Relaxed structures: TiPt3S3Te4Se

Biaxial strain was applied to TiPt3S3Te4Se in the (100) plane. Positive strain is tensile. Indices refer to the conventional cell of the ordered crystal (Cm). The atoms and the rest of the lattice relaxed, so that the only stress is the imposed one.

TiPt3S3Te4Se (Cm), +0.8% biaxial strain in the (100) plane, relaxed in r2SCAN+D3(BJ) (VASP):
{"group": "Cm", "cell": {"a": 23.341, "b": 3.774, "c": 6.371, "beta": 100.25}, "sites": [["Pt", "2a", 0.2516, 0, 0.2731], ["Pt", "2a", 0.2536, 0.5, 0.7711], ["Pt", "2a", 0.4986, 0.5, 0.9486], ["S", "2a", 0.2063, 0, 0.9074], ["S", "2a", 0.2999, 0, 0.6319], ["S", "2a", 0.4344, 0.5, 0.5992], ["Se", "2a", 0.0488, 0, 0.3395], ["Te", "2a", 0.0767, 0.5, 0.8638], ["Te", "2a", 0.1827, 0.5, 0.3918], ["Te", "2a", 0.321, 0.5, 0.1579], ["Te", "2a", 0.4336, 0, 0.0885], ["Ti", "2a", 0.4926, 0, 0.5272]]}

TiPt3S3Te4Se (Cm), +0.8% biaxial strain in the (100) plane, relaxed in rev-vdW-DF2 (VASP):
{"group": "Cm", "cell": {"a": 23.027, "b": 3.79, "c": 6.406, "beta": 101.25}, "sites": [["Pt", "2a", 0.0003, 0, 0.9457], ["Pt", "2a", 0.2499, 0, 0.2705], ["Pt", "2a", 0.2524, 0.5, 0.7684], ["S", "2a", 0.204, 0, 0.9014], ["S", "2a", 0.2998, 0, 0.6319], ["S", "2a", 0.4333, 0.5, 0.5941], ["Se", "2a", 0.051, 0, 0.3467], ["Te", "2a", 0.0809, 0.5, 0.8697], ["Te", "2a", 0.1789, 0.5, 0.3859], ["Te", "2a", 0.3216, 0.5, 0.1595], ["Te", "2a", 0.4346, 0, 0.0914], ["Ti", "2a", 0.4932, 0, 0.5348]]}

TiPt3S3Te4Se (Cm), +1.6% biaxial strain in the (100) plane, relaxed in r2SCAN+D3(BJ) (VASP):
{"group": "Cm", "cell": {"a": 23.104, "b": 3.804, "c": 6.421, "beta": 100.77}, "sites": [["Pt", "2a", 0.2515, 0, 0.2703], ["Pt", "2a", 0.2535, 0.5, 0.7684], ["Pt", "2a", 0.4988, 0.5, 0.9526], ["S", "2a", 0.2062, 0, 0.904], ["S", "2a", 0.2997, 0, 0.6298], ["S", "2a", 0.4346, 0.5, 0.6014], ["Se", "2a", 0.0491, 0, 0.343], ["Te", "2a", 0.0771, 0.5, 0.8684], ["Te", "2a", 0.1826, 0.5, 0.3876], ["Te", "2a", 0.3209, 0.5, 0.1565], ["Te", "2a", 0.4334, 0, 0.0892], ["Ti", "2a", 0.4926, 0, 0.5287]]}

TiPt3S3Te4Se (Cm), +1.6% biaxial strain in the (100) plane, relaxed in rev-vdW-DF2 (VASP):
{"group": "Cm", "cell": {"a": 22.799, "b": 3.82, "c": 6.456, "beta": 101.64}, "sites": [["Pt", "2a", 0.2477, 0, 0.2334], ["Pt", "2a", 0.2502, 0.5, 0.7311], ["Pt", "2a", 0.4996, 0.5, 0.0515], ["S", "2a", 0.0665, 0, 0.404], ["S", "2a", 0.2004, 0.5, 0.3694], ["S", "2a", 0.296, 0.5, 0.1003], ["Se", "2a", 0.4488, 0.5, 0.6513], ["Te", "2a", 0.0656, 0.5, 0.9082], ["Te", "2a", 0.1784, 0, 0.8418], ["Te", "2a", 0.321, 0, 0.6168], ["Te", "2a", 0.4189, 0, 0.1276], ["Ti", "2a", 0.0069, 0.5, 0.4644]]}

TiPt3S3Te4Se (Cm), +2.4% biaxial strain in the (100) plane, relaxed in r2SCAN+D3(BJ) (VASP):
{"group": "Cm", "cell": {"a": 22.873, "b": 3.834, "c": 6.472, "beta": 101.25}, "sites": [["Pt", "2a", 0.001, 0, 0.0425], ["Pt", "2a", 0.2467, 0, 0.2352], ["Pt", "2a", 0.2488, 0.5, 0.7333], ["S", "2a", 0.065, 0, 0.3951], ["S", "2a", 0.2006, 0.5, 0.3734], ["S", "2a", 0.294, 0.5, 0.1001], ["Se", "2a", 0.4504, 0.5, 0.6528], ["Te", "2a", 0.0668, 0.5, 0.9091], ["Te", "2a", 0.1792, 0, 0.846], ["Te", "2a", 0.3175, 0, 0.6171], ["Te", "2a", 0.4226, 0, 0.1266], ["Ti", "2a", 0.0074, 0.5, 0.469]]}

TiPt3S3Te4Se (Cm), +2.4% biaxial strain in the (100) plane, relaxed in rev-vdW-DF2 (VASP):
{"group": "Cm", "cell": {"a": 22.572, "b": 3.85, "c": 6.507, "beta": 102.08}, "sites": [["Pt", "2a", 0.0006, 0, 0.9515], ["Pt", "2a", 0.2497, 0, 0.2672], ["Pt", "2a", 0.2521, 0.5, 0.7649], ["S", "2a", 0.2039, 0, 0.8977], ["S", "2a", 0.2993, 0, 0.6292], ["S", "2a", 0.4337, 0.5, 0.5979], ["Se", "2a", 0.0516, 0, 0.3508], ["Te", "2a", 0.0815, 0.5, 0.8752], ["Te", "2a", 0.1789, 0.5, 0.3804], ["Te", "2a", 0.3215, 0.5, 0.157], ["Te", "2a", 0.4342, 0, 0.092], ["Ti", "2a", 0.493, 0, 0.5363]]}

TiPt3S3Te4Se (Cm), +2.4% biaxial strain in the (100) plane, other dimensions held, relaxed in r2SCAN+D3(BJ) (VASP):
{"group": "Cm", "cell": {"a": 23.607, "b": 3.834, "c": 6.473, "beta": 99.97}, "sites": [["Pt", "2a", 0.0017, 0, 0.0445], ["Pt", "2a", 0.2464, 0, 0.2317], ["Pt", "2a", 0.2479, 0.5, 0.7299], ["S", "2a", 0.0634, 0, 0.3939], ["S", "2a", 0.2017, 0.5, 0.3733], ["S", "2a", 0.292, 0.5, 0.0923], ["Se", "2a", 0.4522, 0.5, 0.6605], ["Te", "2a", 0.0656, 0.5, 0.9089], ["Te", "2a", 0.1807, 0, 0.8475], ["Te", "2a", 0.3148, 0, 0.6094], ["Te", "2a", 0.4259, 0, 0.135], ["Ti", "2a", 0.0076, 0.5, 0.4731]]}

TiPt3S3Te4Se (Cm), +2.4% biaxial strain in the (100) plane, other dimensions held, relaxed in rev-vdW-DF2 (VASP):
{"group": "Cm", "cell": {"a": 23.28, "b": 3.85, "c": 6.508, "beta": 101.0}, "sites": [["Pt", "2a", 0.2504, 0, 0.2682], ["Pt", "2a", 0.2523, 0.5, 0.7661], ["Pt", "2a", 0.4998, 0.5, 0.9519], ["S", "2a", 0.2057, 0, 0.9026], ["S", "2a", 0.298, 0, 0.6274], ["S", "2a", 0.4357, 0.5, 0.6003], ["Se", "2a", 0.05, 0, 0.3458], ["Te", "2a", 0.0783, 0.5, 0.8703], ["Te", "2a", 0.1815, 0.5, 0.385], ["Te", "2a", 0.32, 0.5, 0.1542], ["Te", "2a", 0.4352, 0, 0.0937], ["Ti", "2a", 0.4931, 0, 0.5345]]}
